Relaxed structures: Sn3SiC4

In Sn3SiC4, every Sn atom was replaced by Ti or Ta. Each began in the structure of Sn3SiC4, and the atoms and the lattice relaxed within its symmetry.

Sn3SiC4 (P-43m), relaxed in r2SCAN (VASP):
{"group": "P-43m", "cell": {"a": 4.87}, "sites": [["C", "4e", 0.2712, 0.2712, 0.2712], ["Si", "1b", 0.5, 0.5, 0.5], ["Sn", "3d", 0, 0, 0.5]]}

Ti3SiC4 (P-43m), relaxed in r2SCAN (VASP):
{"group": "P-43m", "cell": {"a": 4.637}, "sites": [["C", "4e", 0.261, 0.261, 0.261], ["Si", "1b", 0.5, 0.5, 0.5], ["Ti", "3d", 0, 0, 0.5]]}

Ta3SiC4 (P-43m), relaxed in r2SCAN (VASP):
{"group": "P-43m", "cell": {"a": 4.724}, "sites": [["C", "4e", 0.2653, 0.2653, 0.2653], ["Si", "1b", 0.5, 0.5, 0.5], ["Ta", "3d", 0, 0, 0.5]]}

Ti3SiC4 (P-43m), held on the lattice of Sn3SiC4, relaxed in r2SCAN (VASP):
{"group": "P-43m", "cell": {"a": 4.87}, "sites": [["C", "4e", 0.2597, 0.2597, 0.2597], ["Si", "1b", 0.5, 0.5, 0.5], ["Ti", "3d", 0, 0, 0.5]]}

Ti3SiC4 (P-43m), held on the lattice of Sn3SiC4, relaxed in PBEsol (VASP):
{"group": "P-43m", "cell": {"a": 4.858}, "sites": [["C", "4e", 0.259, 0.259, 0.259], ["Si", "1b", 0.5, 0.5, 0.5], ["Ti", "3d", 0, 0, 0.5]]}
